Crystal record: CdSn2Ge2 (I41/amd)

This crystal was modelled from AgIn2Ge2 (I41/amd; itself made from Li2AgSn2 by substitution) by replacing Ag by Cd, then replacing In by Sn.

The geometry is from PBE (GPAW, 550 eV cutoff) under symmetry constraints.

Computing times, on virtual CPUs of a shared server
Method | k-points | One run
PBE (GPAW) | 7×7×7 | 2.6 min on 8 CPUs
One run is the wall time to compute the 10-atom cell from scratch, at fixed geometry with those k-points, plus any analysis of its bands, orbitals and charges, which differs between methods.

An atom moved by 0.8 Å as the cell relaxed, so its bonds may not be those that it was built with. The cell's proportions changed by 39% as it relaxed. A machine-learned potential finds that this structure, once disturbed, distorts and gains at least 23 meV per atom. The density of states is a broadened average over interpolated bands, and can be 20% or more from the value at the Fermi level itself.

The crystal is tetragonal (I41/amd). Its primitive cell in extended XYZ format, in Å:
10
Lattice="0 -5.6271 0 -5.6271 0 0 2.8136 -2.8136 -7.5612" pbc="T T T"
Ge 0 -5.627 -1.529
Ge -2.814 -5.627 -5.31
Ge -2.814 -5.627 -2.251
Ge -2.814 -2.814 -6.032
Cd 0 -2.814 -3.781
Cd -2.814 -2.814 0
Sn -2.814 -2.814 -3.107
Sn 0 -2.814 -6.887
Sn 0 -2.814 -0.674
Sn 0 -5.627 -4.455

Property | PBE
Formation energy (eV/atom) | 0.197
Volume per atom (Å³) | 23.94
Density of states at E_F (states/eV per atom) | 0.55

It has no band gap in PBE, and the states at the Fermi level are mainly Sn p and Ge p. The machine-learned potential PET-OMAD-S has no result, as it relaxes the parent to another structure.

In PBE it is unstable against its elements.